Computed properties of CdHg6SeTe6 (Imm2)

The starting structure is that of HgTe (F-43m), with 1/7 of the Te replaced by Se and 1/7 of the Hg replaced by Cd in one ordered arrangement.

How was it computed?
The geometry is from r2SCAN (our DFT code, 500 eV cutoff) under symmetry constraints. Values from PBEsol (our DFT code) and the machine-learned potential PET-OMat-S+D3(BJ) follow a separate relaxation.

Computing times, on virtual CPUs of a shared AMD EPYC server
Method | k-points | One run
r2SCAN (our DFT code) | 6×6×6 | 3 min on 4 CPUs
PBEsol (our DFT code) | 6×6×6 | 4.8 min on 2 CPUs
r2SCAN-L (VASP) | 6×6×6 | not given
r2SCAN+D3(BJ)-ATM+SOC (our DFT code) | 6×6×6 | 5.9 min on 8 CPUs
CAM-B3LYP (our DFT code) | 4×4×4 | 4.2 min on 8 CPUs
HSE06 (our DFT code) | 4×4×4 | 2.8 min on 8 CPUs
PET-OMat-S+D3(BJ) | n/a | under 1 s on 1 CPU
One run is the wall time to compute the 14-atom cell from scratch, at fixed geometry with those k-points, plus any analysis of its bands, orbitals and charges, which differs between methods. Semilocal runs correct the energies, forces and stresses of CAM-B3LYP (our DFT code) and HSE06 (our DFT code) for a coarse k-mesh, and a single run's time leaves them out.

What does the calculation predict?
Property | Method and value
Formation energy (eV/atom) | r2SCAN gives −0.263, PBEsol gives −0.193, PET-OMat-S+D3(BJ) gives −0.138
Volume per atom (Å³) | r2SCAN gives 34.51, PBEsol gives 33.54, PET-OMat-S+D3(BJ) gives 34.23
Bulk modulus (GPa) | r2SCAN gives 41, PBEsol gives 43, PET-OMat-S+D3(BJ) gives 40
Shear modulus (GPa) | r2SCAN gives 14, PBEsol gives 14, PET-OMat-S+D3(BJ) gives 13
Debye temperature from elasticity (K) | r2SCAN gives 140, PBEsol gives 142, PET-OMat-S+D3(BJ) gives 137

It has no band gap in r2SCAN. CAM-B3LYP typically makes a semiconductor's gap 2.5 eV too wide. The hybrid CAM-B3LYP in our DFT code disagrees on the band gap, giving 2.00 eV.

What is known of its stability?
At 0 K, PBEsol finds no imaginary vibration at the zone centre.

Where are the atoms?
Orthorhombic, Imm2 (No. 44), with a = 4.610 Å, b = 32.238 Å, c = 6.502 Å
Se 2a (0, 0, 0.748)
Cd 2b (0, 1/2, 0.031)
Te 4d (0, 0.1398, 0.748), 4d (0, 0.4315, 0.753), 4d (0, 0.2852, 0.749)
Hg 4d (0, 0.3576, 0.992), 4d (0, 0.0671, 0.999), 4d (0, 0.2118, 0.995)

Cd has 2 Se at 2.70 and 2 Te at 2.85 Å.